Crystal record: K4PdPtS4 (Cm)

This crystal was modelled from Na2PtS2 (Cmc21) by replacing Na by K, then replacing 50% of the Pt by Pd in an ordered pattern.

We optimised the atoms and lattice with plane-wave r2SCAN in our DFT code, keeping the symmetry. For comparison we relaxed it with the hybrid HSE06 (our DFT code) and PBEsol (our DFT code).

Computing times, on virtual CPUs of a shared AMD EPYC server
Method | k-points | One run
r2SCAN (our DFT code) | 7×7×2 | 1.9 min on 1 CPU
PBEsol (our DFT code) | 7×7×2 | 61 s on 1 CPU
r2SCAN-L (VASP) | 7×7×2 | not given
r2SCAN+D3(BJ)-ATM+SOC (our DFT code) | 7×7×2 | 2.1 min on 4 CPUs
HSE06 (our DFT code) | 5×5×2 | 1.8 min on 2 CPUs
revPBE0 (our DFT code) | 5×5×2 | 2.1 min on 2 CPUs
One run is the wall time to compute the 10-atom cell from scratch, at fixed geometry with those k-points, plus any analysis of its bands, orbitals and charges, which differs between methods. Semilocal runs correct the energies, forces and stresses of HSE06 (our DFT code) and revPBE0 (our DFT code) for a coarse k-mesh, and a single run's time leaves them out.

Spin-orbit coupling is left out of the properties listed below, though the crystal holds Pt. The formation energy's elemental references include the S8 molecule. The HSE06 k-mesh is coarse, which can put its gap about 0.05 eV off.

Method | Band gap (eV) | Formation energy (eV/atom) | Volume per atom (Å³) | Bulk modulus (GPa)
r2SCAN | 1.18 | −1.098 | 24.89 | n/a
HSE06 | 2.04 | −1.058 | 25.10 | 37
PBEsol | 0.99 | −0.950 | 24.32 | 37

In r2SCAN the gap is indirect; the valence edge is mainly S p and Pt d; the conduction edge is mainly S p and Pd d. revPBE0 typically makes a semiconductor's gap 0.6 eV too wide. The hybrid revPBE0 in our DFT code disagrees on the band gap, giving 2.77 eV.

At 0 K, r2SCAN finds a vibration that is very soft or unstable, though HSE06 finds no imaginary vibration at the zone centre.

data_K4PdPtS4
_symmetry_space_group_name_H-M 'Cm'
_symmetry_Int_Tables_number 8
_cell_length_a 11.571
_cell_length_b 3.625
_cell_length_c 11.869
_cell_angle_alpha 90
_cell_angle_beta 90.25
_cell_angle_gamma 90
loop_
_atom_site_label
_atom_site_fract_x
_atom_site_fract_y
_atom_site_fract_z
K1 0.0757 0 0.0078
K2 0.9248 0 0.5072
K3 0.3272 0 0.216
K4 0.6715 0 0.7145
S1 0.0528 0 0.2711
S2 0.9483 0 0.7703
S3 0.2044 0 0.4835
S4 0.7952 0 0.9835
Pd1 0.3709 0 0.8764
Pt1 0.6292 0 0.3771